Trigonal Sr3Mn2NiO9 from first principles

This crystal was built from SrNiO3 (Pm-3m) by replacing 66.7% of the Ni by Mn in an ordered pattern.

Our DFT code relaxed the cell in r2SCAN, with our DFT code's soft PAW datasets, plane waves to 500 eV, Gaussian smearing of 0.1 eV. That geometry also served for the hybrid HSE06 (our DFT code).

Computing times, on virtual CPUs of a shared AMD EPYC server
Method | k-points | One run
r2SCAN (our DFT code) | 7×7×5 | 1.9 min on 1 CPU
r2SCAN (VASP) | 7×7×5 | not given
r2SCAN (our DFT code, second run) | 7×7×5 | 80 s on 1 CPU
HSE06 (our DFT code) | 7×7×5 | 2.1 min on 12 CPUs
PBEsol+DMFT (w2dynamics) | 8×8×6 | not given
One run is the wall time to compute the 15-atom cell from scratch, at fixed geometry with those k-points, plus any analysis of its bands, orbitals and charges, which differs between methods. DMFT's k-points and times are for primitive cells, which can have fewer atoms, and one run covers its bands and all the iterations of its loop.

r2SCAN tends to overstate a metal's moments. The formation energy's elemental references include antiferromagnetic fcc Mn. HSE06 tends to make a metal's bands too wide and its moments too large, so a GGA is often nearer to measurement. The density of states is a broadened average over interpolated bands, and can be 20% or more from the value at the Fermi level itself. Bulk Sr3Mn2NiO9 was computed with parallel spins. At its relaxed geometry under PBEsol, one antiparallel start ends about 75 meV per magnetic atom higher, and no other order was tried. That test may not hold for r2SCAN, which finds much larger moments.

{"space_group": "P-3m1 (No. 164)", "abc_angstrom": [5.374, 5.374, 6.578], "angles": [90, 90, 120], "sites": [["O", "3e", 0, 0.5, 0], ["O", "6i", 0.3322, 0.1661, 0.3323], ["Mn", "2d", 0.6667, 0.3333, 0.1695], ["Ni", "1b", 0, 0, 0.5], ["Sr", "2d", 0.3333, 0.6667, 0.3352], ["Sr", "1a", 0, 0, 0]]}

At 0 K, PBEsol in our DFT code finds it unstable, with imaginary vibration at the zone centre (down to 62i cm⁻¹).

Property | Method and value
Formation energy (eV/atom) | r2SCAN gives −2.299
Spin moment per atom (μB) | r2SCAN gives 0.45, HSE06 gives 0.41
Volume per atom (Å³) | r2SCAN gives 10.97
Density of states within 0.4 eV of E_F (states/eV per atom) | r2SCAN gives 0.55, HSE06 gives 0.20

It has no band gap in r2SCAN, and the states at the Fermi level are mainly O p. It has none in HSE06 either. The machine-learned potential PET-OMat-S disagrees on the volume per atom, giving 11.93 Å³. Dynamical mean-field theory (PBEsol+DMFT in w2dynamics; U = 6.8 eV and J = 0.76 eV on Mn d; U = 8.9 eV and J = 0.93 eV on Ni d; a static U of 8 eV on O p) describes the paramagnet at 600 K. Such results depend on U and J, and a gap is typically 0.6 eV off. The paramagnet is an insulator, whose states are 58% Mn and Ni d just below the gap and 74% just above. It has a gap of about 0.4 eV and unscreened d moments of up to 2.9 μB.